Relaxed structures: MnCo2Sn

In MnCo2Sn, one Mn atom in 8 was replaced by Sb, Pb or Bi. All runs used one cell of 32 atoms, in which the atoms and the lattice relaxed.

Sb substituting for Mn in MnCo2Sn (Fm-3m), 1 in 8, spin-polarized, relaxed in PBEsol:
{"group": "Fm-3m", "cell": {"a": 11.897}, "sites": [["Co", "32f", 0.1246, 0.1246, 0.1246], ["Co", "32f", 0.1262, 0.1262, 0.3738], ["Mn", "4b", 0, 0, 0.5], ["Mn", "24d", 0, 0.25, 0.25], ["Sb", "4a", 0, 0, 0], ["Sn", "8c", 0.25, 0.25, 0.25], ["Sn", "24e", 0, 0, 0.2572]]}

Sb substituting for Mn in MnCo2Sn (Fm-3m), 1 in 8, spin-polarized, relaxed in r2SCAN:
{"group": "Fm-3m", "cell": {"a": 11.993}, "sites": [["Co", "32f", 0.1242, 0.1242, 0.1242], ["Co", "32f", 0.126, 0.126, 0.374], ["Mn", "4b", 0, 0, 0.5], ["Mn", "24d", 0, 0.25, 0.25], ["Sb", "4a", 0, 0, 0], ["Sn", "8c", 0.25, 0.25, 0.25], ["Sn", "24e", 0, 0, 0.2571]]}

Pb substituting for Mn in MnCo2Sn (Fm-3m), 1 in 8, spin-polarized, relaxed in PBEsol:
{"group": "Fm-3m", "cell": {"a": 11.915}, "sites": [["Co", "32f", 0.126, 0.126, 0.374], ["Co", "32f", 0.1271, 0.1271, 0.1271], ["Mn", "4b", 0, 0, 0.5], ["Mn", "24d", 0, 0.25, 0.25], ["Pb", "4a", 0, 0, 0], ["Sn", "8c", 0.25, 0.25, 0.25], ["Sn", "24e", 0, 0, 0.2567]]}

Pb substituting for Mn in MnCo2Sn (Fm-3m), 1 in 8, spin-polarized, relaxed in r2SCAN:
{"group": "Fm-3m", "cell": {"a": 12.025}, "sites": [["Co", "32f", 0.1258, 0.1258, 0.3742], ["Co", "32f", 0.1266, 0.1266, 0.1266], ["Mn", "4b", 0, 0, 0.5], ["Mn", "24d", 0, 0.25, 0.25], ["Pb", "4a", 0, 0, 0], ["Sn", "8c", 0.25, 0.25, 0.25], ["Sn", "24e", 0, 0, 0.2568]]}

Bi substituting for Mn in MnCo2Sn (Fm-3m), 1 in 8, spin-polarized, relaxed in PBEsol:
{"group": "Fm-3m", "cell": {"a": 11.934}, "sites": [["Bi", "4a", 0, 0, 0], ["Co", "32f", 0.1262, 0.1262, 0.3738], ["Co", "32f", 0.1266, 0.1266, 0.1266], ["Mn", "4b", 0, 0, 0.5], ["Mn", "24d", 0, 0.25, 0.25], ["Sn", "8c", 0.25, 0.25, 0.25], ["Sn", "24e", 0, 0, 0.2581]]}

Bi substituting for Mn in MnCo2Sn (Fm-3m), 1 in 8, spin-polarized, relaxed in r2SCAN:
{"group": "Fm-3m", "cell": {"a": 12.036}, "sites": [["Bi", "4a", 0, 0, 0], ["Co", "32f", 0.1261, 0.1261, 0.3739], ["Co", "32f", 0.1262, 0.1262, 0.1262], ["Mn", "4b", 0, 0, 0.5], ["Mn", "24d", 0, 0.25, 0.25], ["Sn", "8c", 0.25, 0.25, 0.25], ["Sn", "24e", 0, 0, 0.2582]]}
